Relaxed structures: Cu2Cr3SbS8

In Cu2Cr3SbS8, one Cu atom in 4 was replaced by Fe, Zn or Ag. All runs used one cell of 28 atoms, in which the atoms and the lattice relaxed.

Cu2Cr3SbS8 (R-3m), spin-polarized, relaxed in PBEsol (our DFT code):
{"group": "R-3m", "cell": {"a": 6.903, "c": 17.578}, "sites": [["Cr", "9d", 0, 0.5, 0.5], ["Cu", "6c", 0, 0, 0.3693], ["S", "6c", 0, 0, 0.2411], ["S", "18h", 0.0066, 0.5033, 0.7595], ["Sb", "3a", 0, 0, 0]]}

Fe substituting for Cu in Cu2Cr3SbS8 (R-3m), 1 in 4, spin-polarized, relaxed in PBEsol (our DFT code):
28
Lattice="-6.9358 0 0 3.4679 -6.0066 0 3.4679 -2.0022 11.7174" pbc="T T T"
Sb 3.468 -6.007 0.018
Cu -3.468 -2.002 0.639
S -3.468 -4.044 1.643
S 0 -4.004 1.62
S -5.236 -0.981 1.643
S -1.699 -0.981 1.643
Cr -1.725 -5.001 2.918
Cr 1.725 -5.001 2.918
Cr 0 -2.012 2.918
S 0 -5.972 4.223
S 3.468 -6.007 4.245
S -1.704 -3.021 4.223
S 1.704 -3.021 4.223
Cu -3.468 -2.002 5.226
Sb 0 -4.004 5.803
Fe 3.468 -6.007 6.525
S -1.711 -4.992 7.482
S 1.711 -4.992 7.482
S -3.468 -2.002 7.485
S 0 -2.029 7.482
Cr 0 -6.028 8.807
Cr -1.752 -2.993 8.807
Cr 1.752 -2.993 8.807
S 1.696 -7.03 10.083
S 5.24 -7.03 10.083
S 0 -4.004 10.083
S 3.468 -3.961 10.083
Cu 3.468 -6.007 11.071

Fe substituting for Cu in Cu2Cr3SbS8 (R-3m), 1 in 4, spin-polarized, relaxed in r2SCAN (VASP):
28
Lattice="-7.0626 0 0 3.5313 -6.1164 0 3.5313 -2.0388 11.7867" pbc="T T T"
Sb 3.531 -6.116 0.016
Cu -3.531 -2.039 0.65
S -3.531 -4.134 1.601
S 0 -4.078 1.632
S -5.346 -0.991 1.601
S -1.717 -0.991 1.601
Cr -1.755 -5.091 2.928
Cr 1.755 -5.091 2.928
Cr 0 -2.051 2.928
S 0 -6.072 4.267
S 3.531 -6.116 4.253
S -1.727 -3.08 4.267
S 1.727 -3.08 4.267
Cu -3.531 -2.039 5.257
Sb 0 -4.078 5.821
Fe 3.531 -6.116 6.573
S -1.714 -5.067 7.509
S 1.714 -5.067 7.509
S 0 -2.099 7.509
S -3.531 -2.039 7.542
Cr 0 -6.133 8.867
Cr -1.78 -3.05 8.867
Cr 1.78 -3.05 8.867
S 0 -4.078 10.148
S 1.714 -7.166 10.193
S 5.349 -7.166 10.193
S 3.531 -4.017 10.193
Cu 3.531 -6.116 11.133

Zn substituting for Cu in Cu2Cr3SbS8 (R-3m), 1 in 4, spin-polarized, relaxed in PBEsol (our DFT code):
28
Lattice="-6.9482 0 0 3.4741 -6.0173 0 3.4741 -2.0058 11.7351" pbc="T T T"
Sb 3.474 -6.017 0.016
Cu -3.474 -2.006 0.644
S -3.474 -4.054 1.629
S 0 -4.012 1.619
S -5.248 -0.982 1.629
S -1.7 -0.982 1.629
Cr -1.721 -5.005 2.913
Cr 1.721 -5.005 2.913
Cr 0 -2.024 2.913
S 0 -5.982 4.214
S 3.474 -6.017 4.2
S -1.707 -3.026 4.214
S 1.707 -3.026 4.214
Cu -3.474 -2.006 5.23
Sb 0 -4.012 5.813
Zn 3.474 -6.017 6.499
S -1.665 -4.973 7.527
S 1.665 -4.973 7.527
S 0 -2.088 7.527
S -3.474 -2.006 7.503
Cr 0 -6.034 8.831
Cr -1.751 -3 8.831
Cr 1.751 -3 8.831
S 1.695 -7.044 10.119
S 5.253 -7.044 10.119
S 0 -4.012 10.115
S 3.474 -3.963 10.119
Cu 3.474 -6.017 11.086

Zn substituting for Cu in Cu2Cr3SbS8 (R-3m), 1 in 4, spin-polarized, relaxed in r2SCAN (VASP):
28
Lattice="-7.0622 0 0 3.5311 -6.1161 0 3.5311 -2.0387 11.7938" pbc="T T T"
Sb 3.531 -6.116 0.015
Cu -3.531 -2.039 0.645
S -3.531 -4.138 1.584
S 0 -4.077 1.633
S -5.349 -0.989 1.584
S -1.713 -0.989 1.584
Cr -1.75 -5.088 2.927
Cr 1.75 -5.088 2.927
Cr 0 -2.057 2.927
S 3.531 -6.116 4.234
S 0 -6.075 4.252
S -1.73 -3.078 4.252
S 1.73 -3.078 4.252
Cu -3.531 -2.039 5.257
Sb 0 -4.077 5.831
Zn 3.531 -6.116 6.542
S -1.695 -5.056 7.544
S 1.695 -5.056 7.544
S 0 -2.12 7.544
S -3.531 -2.039 7.548
Cr 0 -6.129 8.875
Cr -1.777 -3.052 8.875
Cr 1.777 -3.052 8.875
S 1.709 -7.168 10.22
S 5.353 -7.168 10.22
S 0 -4.077 10.16
S 3.531 -4.012 10.22
Cu 3.531 -6.116 11.146

Ag substituting for Cu in Cu2Cr3SbS8 (R-3m), 1 in 4, spin-polarized, relaxed in PBEsol (our DFT code):
28
Lattice="-6.9409 0 0 3.4704 -6.011 0 3.4704 -2.0037 11.8386" pbc="T T T"
Sb 3.47 -6.011 0.013
Cu -3.47 -2.004 0.644
S -3.47 -4.045 1.627
S 0 -4.007 1.603
S -5.238 -0.983 1.627
S -1.703 -0.983 1.627
Cr -1.711 -4.995 2.92
Cr 1.711 -4.995 2.92
Cr 0 -2.032 2.92
S 3.47 -6.011 4.098
S 0 -5.965 4.257
S -1.695 -3.029 4.257
S 1.695 -3.029 4.257
Cu -3.47 -2.004 5.283
Sb 0 -4.007 5.925
Ag 3.47 -6.011 6.458
S -3.47 -2.004 7.579
S -1.637 -4.953 7.653
S 1.637 -4.953 7.653
S 0 -2.117 7.653
Cr 0 -6.01 8.921
Cr -1.734 -3.006 8.921
Cr 1.734 -3.006 8.921
S 1.693 -7.037 10.224
S 5.248 -7.037 10.224
S 0 -4.007 10.23
S 3.47 -3.958 10.224
Cu 3.47 -6.011 11.183

Ag substituting for Cu in Cu2Cr3SbS8 (R-3m), 1 in 4, spin-polarized, relaxed in r2SCAN (VASP):
28
Lattice="-7.0846 0 0 3.5423 -6.1355 0 3.5423 -2.0452 11.8412" pbc="T T T"
Sb 0 0 0
Cu -3.542 -2.045 0.651
S -3.542 -4.144 1.581
S 0 -4.09 1.626
S -5.36 -0.996 1.581
S -1.725 -0.996 1.581
Cr -1.758 -5.106 2.92
Cr 1.758 -5.106 2.92
Cr 0 -2.06 2.92
S 3.542 -6.135 4.104
S 0 -6.07 4.315
S -1.714 -3.101 4.315
S 1.714 -3.101 4.315
Cu -3.542 -2.045 5.286
Sb 0 -4.09 5.926
Ag 3.542 -6.135 6.481
S -1.65 -5.043 7.592
S 1.65 -5.043 7.592
S 0 -2.185 7.592
S -3.542 -2.045 7.592
Cr 0 -6.129 8.92
Cr -1.766 -3.071 8.92
Cr 1.766 -3.071 8.92
S 0 -4.09 10.23
S 1.72 -7.188 10.26
S 5.365 -7.188 10.26
S 3.542 -4.031 10.26
Cu 3.542 -6.135 11.191
